Relaxed structures: Ba5BiSbO2

In Ba5BiSbO2, every Sb atom was replaced by P or As. Each began in the structure of Ba5BiSbO2, and the atoms and the lattice relaxed within its symmetry.

Ba5BiPO2 (Cm), relaxed in PBEsol (VASP):
{"group": "Cm", "cell": {"a": 14.055, "b": 5.442, "c": 7.698, "beta": 107.86}, "sites": [["Ba", "2a", 0.1482, 0.5, 0.8881], ["Ba", "2a", 0.1781, 0, 0.568], ["Ba", "2a", 0.3241, 0, 0.0974], ["Ba", "2a", 0.3857, 0.5, 0.4515], ["Ba", "2a", 0.4832, 0.5, 0.9771], ["Bi", "2a", 0.0943, 0.5, 0.3097], ["O", "2a", 0.15, 0, 0.8707], ["O", "2a", 0.3342, 0.5, 0.1143], ["P", "2a", 0.4021, 0, 0.7234]]}

Ba5BiPO2 (Cm), relaxed in r2SCAN (VASP):
{"group": "Cm", "cell": {"a": 14.289, "b": 5.507, "c": 7.851, "beta": 108.45}, "sites": [["Ba", "2a", 0.1479, 0.5, 0.8912], ["Ba", "2a", 0.1763, 0, 0.5706], ["Ba", "2a", 0.3264, 0, 0.0929], ["Ba", "2a", 0.3811, 0.5, 0.4488], ["Ba", "2a", 0.4848, 0.5, 0.9797], ["Bi", "2a", 0.0969, 0.5, 0.3102], ["O", "2a", 0.1506, 0, 0.873], ["O", "2a", 0.3349, 0.5, 0.1128], ["P", "2a", 0.4012, 0, 0.7209]]}

Ba5BiAsO2 (Cm), relaxed in PBEsol (VASP):
{"group": "Cm", "cell": {"a": 14.021, "b": 5.487, "c": 7.779, "beta": 107.46}, "sites": [["As", "2a", 0.4005, 0, 0.7166], ["Ba", "2a", 0.1549, 0.5, 0.891], ["Ba", "2a", 0.1689, 0, 0.5694], ["Ba", "2a", 0.3258, 0, 0.1002], ["Ba", "2a", 0.3758, 0.5, 0.4448], ["Ba", "2a", 0.4875, 0.5, 0.9817], ["Bi", "2a", 0.098, 0.5, 0.3056], ["O", "2a", 0.1533, 0, 0.8781], ["O", "2a", 0.3354, 0.5, 0.1127]]}

Ba5BiAsO2 (Cm), relaxed in r2SCAN (VASP):
{"group": "Cm", "cell": {"a": 14.284, "b": 5.544, "c": 7.919, "beta": 107.97}, "sites": [["As", "2a", 0.4001, 0, 0.7149], ["Ba", "2a", 0.1538, 0.5, 0.8949], ["Ba", "2a", 0.1687, 0, 0.5714], ["Ba", "2a", 0.3276, 0, 0.095], ["Ba", "2a", 0.3735, 0.5, 0.4429], ["Ba", "2a", 0.4883, 0.5, 0.9833], ["Bi", "2a", 0.0988, 0.5, 0.3071], ["O", "2a", 0.1534, 0, 0.879], ["O", "2a", 0.3358, 0.5, 0.1115]]}

Ba5BiAsO2 (Cm), held on the lattice of Ba5BiSbO2, relaxed in HSE06 (VASP):
{"group": "Cm", "cell": {"a": 14.32, "b": 5.606, "c": 8.083, "beta": 106.21}, "sites": [["As", "2a", 0.0988, 0.5, 0.2814], ["Ba", "2a", 0.0111, 0, 0.0186], ["Ba", "2a", 0.1302, 0, 0.5684], ["Ba", "2a", 0.1725, 0.5, 0.9188], ["Ba", "2a", 0.3304, 0.5, 0.4223], ["Ba", "2a", 0.3435, 0, 0.0916], ["Bi", "2a", 0.4044, 0, 0.6896], ["O", "2a", 0.1652, 0, 0.8903], ["O", "2a", 0.344, 0.5, 0.1189]]}

Ba5BiAsO2 (Cm), held on the lattice of Ba5BiSbO2, relaxed in PBEsol (VASP):
{"group": "Cm", "cell": {"a": 13.995, "b": 5.538, "c": 7.959, "beta": 105.31}, "sites": [["As", "2a", 0.0987, 0.5, 0.2802], ["Ba", "2a", 0.0122, 0, 0.0211], ["Ba", "2a", 0.1267, 0, 0.5652], ["Ba", "2a", 0.1748, 0.5, 0.91], ["Ba", "2a", 0.3311, 0.5, 0.425], ["Ba", "2a", 0.342, 0, 0.0979], ["Bi", "2a", 0.4048, 0, 0.6923], ["O", "2a", 0.1654, 0, 0.8886], ["O", "2a", 0.3445, 0.5, 0.1197]]}

Ba5BiAsO2 (Cm), held on the lattice of Ba5BiSbO2, relaxed in r2SCAN (VASP):
{"group": "Cm", "cell": {"a": 14.273, "b": 5.607, "c": 8.092, "beta": 105.85}, "sites": [["As", "2a", 0.0993, 0.5, 0.2816], ["Ba", "2a", 0.0114, 0, 0.0194], ["Ba", "2a", 0.1288, 0, 0.5668], ["Ba", "2a", 0.1733, 0.5, 0.9151], ["Ba", "2a", 0.3313, 0.5, 0.4234], ["Ba", "2a", 0.3428, 0, 0.0942], ["Bi", "2a", 0.4038, 0, 0.6911], ["O", "2a", 0.1649, 0, 0.8899], ["O", "2a", 0.3444, 0.5, 0.1186]]}
